Relaxed structures: Sn12GeSiO16

One point defect at a time was put into Sn12GeSiO16: Sn vacancy (site 1 of 4); Sn vacancy (site 3 of 4); Sn interstitial. The perfect cell has 30 atoms. Its lattice was held, and the atoms relaxed.

Sn12GeSiO16 (P3m1), relaxed in r2SCAN:
{"group": "P3m1", "cell": {"a": 7.384, "c": 11.959}, "sites": [["Ge", "1c", "2/3", "1/3", 0.0952], ["O", "1b", "1/3", "2/3", 0.1154], ["O", "1b", "1/3", "2/3", 0.7329], ["O", "1c", "2/3", "1/3", 0.2426], ["O", "1c", "2/3", "1/3", 0.6166], ["O", "3d", 0.0895, 0.5447, 0.5494], ["O", "3d", 0.1949, 0.3898, 0.9166], ["O", "3d", 0.3889, 0.1944, 0.4231], ["O", "3d", 0.5369, 0.0737, 0.044], ["Si", "1b", "1/3", "2/3", 0.595], ["Sn", "3d", 0.0156, 0.5078, 0.8486], ["Sn", "3d", 0.1739, 0.3478, 0.0899], ["Sn", "3d", 0.3468, 0.1734, 0.5954], ["Sn", "3d", 0.5065, 0.0129, 0.3557]]}

Sn12GeSiO16 (P3m1), relaxed in PBEsol:
{"group": "P3m1", "cell": {"a": 7.33, "c": 11.903}, "sites": [["Ge", "1c", "2/3", "1/3", 0.0956], ["O", "1b", "1/3", "2/3", 0.1183], ["O", "1b", "1/3", "2/3", 0.7345], ["O", "1c", "2/3", "1/3", 0.2442], ["O", "1c", "2/3", "1/3", 0.6187], ["O", "3d", 0.0871, 0.5436, 0.5496], ["O", "3d", 0.1919, 0.3838, 0.9155], ["O", "3d", 0.3827, 0.1913, 0.4219], ["O", "3d", 0.5357, 0.0714, 0.0439], ["Si", "1b", "1/3", "2/3", 0.5955], ["Sn", "3d", 0.0124, 0.5062, 0.8474], ["Sn", "3d", 0.1722, 0.3444, 0.0905], ["Sn", "3d", 0.3436, 0.1718, 0.596], ["Sn", "3d", 0.5049, 0.0098, 0.3547]]}

A neutral Sn vacancy (site 1 of 4) in Sn12GeSiO16 (P3m1), 30-atom cell, relaxed in r2SCAN:
29
Lattice="7.3843 0 0 -3.6921 6.395 0 0 0 11.9592" pbc="T T T"
O 4.017 0.656 0.432
O 2.577 3.151 0.432
O 5.416 3.127 0.824
Sn 2.031 5.436 1.006
Sn 0.154 2.379 1.115
Sn -1.555 5.339 1.115
Ge 3.91 2.257 1.184
O 0.275 4.422 1.352
O 3.639 2.101 2.892
Sn 1.713 2.969 4.314
Sn -0.265 6.394 4.314
Sn 5.319 3.071 4.422
O 1.795 1.036 4.725
O 4.998 1.123 5.114
O 3.471 3.767 5.114
O 1.186 3.439 6.441
O -0.121 5.703 6.441
O -1.51 3.391 6.575
Si -0.165 4.168 7.035
Sn 4.967 0.796 7.149
Sn 3.173 3.904 7.149
O 3.474 2.006 7.531
O -0.037 4.242 8.675
Sn -1.497 3.399 10.018
Sn 3.877 0.093 10.23
Sn 2.019 3.311 10.23
O 1.732 5.263 10.89
O 0.205 2.621 10.987
O -1.319 5.262 10.987

A neutral Sn vacancy (site 1 of 4) in Sn12GeSiO16 (P3m1), 30-atom cell, relaxed in PBEsol:
29
Lattice="7.3301 0 0 -3.6651 6.3481 0 0 0 11.9032" pbc="T T T"
O 3.989 0.642 0.427
O 2.55 3.134 0.427
O 5.423 3.131 0.783
Sn 2.09 5.439 0.942
Sn 0.258 2.374 1.133
Sn -1.48 5.384 1.133
Ge 3.916 2.261 1.164
O 0.337 4.427 1.378
O 3.663 2.115 2.885
Sn 1.625 2.947 4.321
Sn 5.236 3.023 4.327
Sn -0.3 6.282 4.321
O 1.714 0.99 4.643
O 4.961 1.078 5.065
O 3.414 3.757 5.065
O 1.149 3.375 6.434
O -0.168 5.655 6.434
O -1.566 3.328 6.636
Si -0.194 4.12 7.045
Sn 4.959 0.827 7.116
Sn 3.196 3.881 7.116
O 3.399 1.963 7.519
O -0.018 4.222 8.692
Sn 3.838 0.085 10.11
Sn -1.53 3.349 10.058
Sn 1.993 3.281 10.11
O 1.755 5.245 10.78
O 0.216 2.558 10.941
O -1.342 5.256 10.941

A neutral Sn vacancy (site 3 of 4) in Sn12GeSiO16 (P3m1), 30-atom cell, relaxed in r2SCAN:
29
Lattice="7.3843 0 0 -3.6921 6.395 0 0 0 11.9592" pbc="T T T"
O 3.985 0.63 0.452
O 2.538 3.136 0.452
Sn 1.979 5.406 0.978
O 5.324 3.074 1.134
Sn 0.066 2.348 1.215
Sn -1.625 5.279 1.215
Ge 3.785 2.185 1.276
O 0.226 4.394 1.402
O 3.197 1.846 2.889
Sn 3.556 0.058 4.307
Sn 1.828 3.051 4.307
O 5.222 0.91 4.892
O 3.399 4.068 4.892
O 1.958 1.131 5.072
O 1.101 3.323 6.474
O -0.264 5.687 6.474
O -1.553 3.367 6.68
Sn 5.471 1.184 6.855
Sn 3.761 4.146 6.855
Si -0.172 4.164 7.075
Sn 1.846 1.066 7.169
O 3.619 2.09 7.182
O -0.08 4.217 8.731
Sn -1.568 3.358 10.063
Sn 3.766 0.026 10.239
Sn 1.906 3.248 10.239
O 1.638 5.209 10.889
O 0.094 2.575 11.084
O -1.415 5.189 11.084

A neutral Sn vacancy (site 3 of 4) in Sn12GeSiO16 (P3m1), 30-atom cell, relaxed in PBEsol:
29
Lattice="7.3301 0 0 -3.6651 6.3481 0 0 0 11.9032" pbc="T T T"
O 4.025 0.657 0.409
O 2.582 3.157 0.409
Sn 2.106 5.448 0.897
O 5.41 3.124 1.037
Ge 3.874 2.237 1.224
Sn 0.257 2.38 1.183
Sn -1.475 5.381 1.183
O 0.354 4.437 1.357
O 3.327 1.921 2.866
Sn 3.582 0.058 4.208
Sn 1.841 3.073 4.208
O 1.914 1.105 4.888
O 5.19 0.868 5.028
O 3.347 4.06 5.028
O 0.935 3.197 6.429
O -0.429 5.559 6.429
Sn 1.575 0.909 6.93
Sn 5.199 1.016 7.015
O -1.725 3.236 6.991
Sn 3.48 3.995 7.015
Si -0.293 4.063 7.097
O 3.347 1.932 7.242
O -0.017 4.222 8.746
Sn 3.809 0.056 10.088
Sn -1.544 3.34 10.099
Sn 1.953 3.271 10.088
O 1.746 5.24 10.745
O 0.191 2.547 10.989
O -1.363 5.24 10.989

A neutral Sn interstitial in Sn12GeSiO16 (P3m1), 30-atom cell, relaxed in r2SCAN:
{"group": "P3m1", "cell": {"a": 7.384, "c": 11.959}, "sites": [["Ge", "1c", "2/3", "1/3", 0.098], ["O", "1b", "1/3", "2/3", 0.118], ["O", "1b", "1/3", "2/3", 0.7331], ["O", "1c", "2/3", "1/3", 0.2454], ["O", "1c", "2/3", "1/3", 0.6195], ["O", "3d", 0.0894, 0.5447, 0.5504], ["O", "3d", 0.1954, 0.3908, 0.913], ["O", "3d", 0.3887, 0.1943, 0.4262], ["O", "3d", 0.536, 0.072, 0.0465], ["Si", "1b", "1/3", "2/3", 0.5945], ["Sn", "1a", 0, 0, 0.2739], ["Sn", "3d", 0.0151, 0.5075, 0.8428], ["Sn", "3d", 0.1752, 0.3504, 0.0848], ["Sn", "3d", 0.3468, 0.1734, 0.5981], ["Sn", "3d", 0.5051, 0.0101, 0.3551]]}

A neutral Sn interstitial in Sn12GeSiO16 (P3m1), 30-atom cell, relaxed in PBEsol:
{"group": "P3m1", "cell": {"a": 7.33, "c": 11.903}, "sites": [["Ge", "1c", "2/3", "1/3", 0.0987], ["O", "1b", "1/3", "2/3", 0.1219], ["O", "1b", "1/3", "2/3", 0.7335], ["O", "1c", "2/3", "1/3", 0.2477], ["O", "1c", "2/3", "1/3", 0.6134], ["O", "3d", 0.087, 0.5435, 0.549], ["O", "3d", 0.1925, 0.3849, 0.9128], ["O", "3d", 0.3699, 0.185, 0.4219], ["O", "3d", 0.535, 0.07, 0.046], ["Si", "1b", "1/3", "2/3", 0.5942], ["Sn", "1a", 0, 0, 0.2897], ["Sn", "3d", 0.0113, 0.5056, 0.8426], ["Sn", "3d", 0.1732, 0.3464, 0.0865], ["Sn", "3d", 0.3417, 0.1709, 0.5989], ["Sn", "3d", 0.5016, 0.0032, 0.3537]]}
